Na6CrFeSi2C2O14 (Pm)

Na6CrFeSi2C2O14 was built from Na3CrSiCO7 (P21/m) by replacing 50% of the Cr by Fe in an ordered pattern.

How was it computed?
The geometry is from r2SCAN (our DFT code, 500 eV cutoff) under symmetry constraints. Single-point runs followed with the hybrid HSE06 (Quantum ESPRESSO).

Computing times, on virtual CPUs of a shared AMD EPYC server
Method | k-points | One run
r2SCAN (our DFT code) | 4×3×2 | 3.5 min on 1 CPU
r2SCAN+rVV10 (our DFT code) | 4×3×2 | 85 s on 2 CPUs
HSE06 (Quantum ESPRESSO) | 2×2×1 | not given
HISS (our DFT code) | 3×3×2 | 4.1 min on 2 CPUs
PBEsol+DMFT (w2dynamics) | 8×6×4 | not given
One run is the wall time to compute the 26-atom cell from scratch, at fixed geometry with those k-points, plus any analysis of its bands, orbitals and charges, which differs between methods. Semilocal runs correct the energies, forces and stresses of HISS (our DFT code) for a coarse k-mesh, and a single run's time leaves them out. DMFT's k-points and times are for primitive cells, which can have fewer atoms, and one run covers its bands and all the iterations of its loop.

The formation energy's elemental references include diamond-cubic C. Bulk Na6CrFeSi2C2O14 was computed with parallel spins. At its relaxed geometry under PBEsol, one antiparallel start ends about 20 meV per magnetic atom lower, so the moment, gap and stability given are not the ground state's.

What does the calculation predict?
Property | Method and value
Band gap (eV) | r2SCAN gives 1.43, HSE06 gives 3.35
Formation energy (eV/atom) | r2SCAN gives −2.206
Spin moment per atom (μB) | r2SCAN gives 0.31, HSE06 gives 0.31
Volume per atom (Å³) | r2SCAN gives 11.47

In r2SCAN the valence edge is mainly Cr d; the conduction edge is mainly Fe d. The hybrid HISS in our DFT code disagrees on the band gap, giving 4.81 eV. AM05 in the program Quantum ESPRESSO disagrees on the band gap, giving 0.05 eV. Dynamical mean-field theory (PBEsol+DMFT in w2dynamics; U = 5.7 eV and J = 0.7 eV on Cr d; U = 7.2 eV and J = 0.82 eV on Fe d; a static U of 8 eV on O p) describes the paramagnet at 600 K. Such results depend on U and J, and a gap is typically 0.6 eV off. The paramagnet is an insulator, whose states are 61% Fe and Cr d just below the gap and 73% just above. It has a gap of about 2.0 eV and unscreened d moments of up to 4.8 μB.

What is known of its stability?
At 0 K, PBEsol in our DFT code finds no imaginary vibration at the zone centre.

Where are the atoms?
The crystal is monoclinic (Pm). Its primitive cell in fractional coordinates:
a, b, c = 5.154, 6.533, 8.856 Å; α, β, γ = 90°, 91.08°, 90°
C 0.7225 0.75 0.9411
C 0.2802 0.25 0.0631
O 0.3068 0.25 0.921
O 0.6982 0.75 0.0847
O 0.9489 0.75 0.8816
O 0.053 0.25 0.1231
O 0.5213 0.75 0.8522
O 0.4769 0.25 0.1562
O 0.3981 0.25 0.5349
O 0.5997 0.75 0.4571
O 0.1372 0.75 0.5781
O 0.8706 0.25 0.4237
O 0.7724 0.0511 0.6854
O 0.7724 0.4489 0.6854
O 0.216 0.5517 0.3142
O 0.216 0.9483 0.3142
Na 0.7741 0.25 0.9114
Na 0.2306 0.75 0.0862
Na 0.2619 0.01 0.7295
Na 0.2619 0.49 0.7295
Na 0.7433 0.5112 0.2716
Na 0.7433 0.9888 0.2716
Si 0.7088 0.25 0.5786
Si 0.2863 0.75 0.4185
Fe 0.7876 0.75 0.6455
Cr 0.2118 0.25 0.3418